Relaxed structures: BaPd2As2

One point defect at a time was put into BaPd2As2: As vacancy; Pd vacancy; Ba vacancy. The perfect cell has 30 atoms. Its lattice was held, and the atoms relaxed.

BaPd2As2 (P2/m), relaxed in PBEsol (Quantum ESPRESSO):
{"group": "P2/m", "cell": {"a": 4.342, "b": 4.342, "c": 5.606, "beta": 90.0}, "sites": [["As", "2n", 0.4998, 0.5, 0.7419], ["Ba", "1a", 0, 0, 0], ["Pd", "1f", 0, 0.5, 0.5], ["Pd", "1g", 0.5, 0, 0.5]]}

A neutral As vacancy in BaPd2As2 (P2/m), 30-atom cell, relaxed in PBEsol (Quantum ESPRESSO):
29
Lattice="-4.3422 4.3422 5.6057 -4.3422 -4.3422 5.6057 8.6843 -4.3422 5.6057" pbc="T T T"
Pd 0.026 -2.171 2.82
Pd -2.117 0.007 2.785
As -2.194 2.171 4.148
As -2.172 -2.171 4.155
As 2.203 -2.171 4.201
Ba -4.319 -4.319 5.58
Ba -4.319 -0.023 5.58
Ba 0.023 0.029 5.566
As 2.134 -2.171 7.066
As -2.182 2.171 7.09
As -2.16 -2.171 7.27
Pd 4.329 -2.171 8.344
Pd -2.164 -4.318 8.418
Pd 2.117 -4.34 8.408
Pd -4.314 -2.171 8.419
Pd -6.459 -0.007 8.391
Pd -2.164 -0.024 8.418
Pd 2.117 -0.002 8.408
Pd -0.036 -2.171 8.459
As 2.156 -6.513 9.724
As 2.202 -2.171 9.78
Ba -0.044 -4.294 11.185
Ba -4.319 -0.029 11.172
Ba -0.044 -0.048 11.185
As -2.173 -2.171 12.622
As 2.16 -6.513 12.653
As 2.19 -2.171 12.672
Pd -4.352 -2.171 13.981
Pd -0.007 -2.171 13.989

A neutral Pd vacancy in BaPd2As2 (P2/m), 30-atom cell, relaxed in PBEsol (Quantum ESPRESSO):
{"group": "C2/m", "cell": {"a": 14.181, "b": 8.684, "c": 12.023, "beta": 121.07}, "sites": [["As", "8j", 0.0395, 0.2502, 0.923], ["As", "8j", 0.1268, 0.2543, 0.7473], ["As", "8j", 0.2068, 0.2472, 0.5852], ["Ba", "4i", 0.0812, 0, 0.3298], ["Ba", "4i", 0.0823, 0.5, 0.3315], ["Ba", "4i", 0.2484, 0, 0.9994], ["Pd", "2b", 0, 0.5, 0], ["Pd", "4h", 0, 0.2517, 0.5], ["Pd", "4i", 0.1646, 0, 0.6672], ["Pd", "4i", 0.1693, 0.5, 0.6635], ["Pd", "8j", 0.1669, 0.25, 0.1677]]}

A neutral Ba vacancy in BaPd2As2 (P2/m), 30-atom cell, relaxed in PBEsol (Quantum ESPRESSO):
{"group": "C2/m", "cell": {"a": 14.181, "b": 8.684, "c": 12.023, "beta": 121.07}, "sites": [["As", "8j", 0.0435, 0.252, 0.4165], ["As", "8j", 0.1195, 0.2464, 0.2502], ["As", "8j", 0.2053, 0.2451, 0.0761], ["Ba", "2b", 0, 0.5, 0], ["Ba", "4i", 0.1703, 0, 0.6683], ["Ba", "4i", 0.1727, 0.5, 0.6722], ["Pd", "4f", 0.25, 0.25, 0.5], ["Pd", "4i", 0.0786, 0, 0.333], ["Pd", "4i", 0.0813, 0.5, 0.3314], ["Pd", "4i", 0.2496, 0, 0.9953], ["Pd", "8j", 0.0856, 0.2484, 0.8309]]}
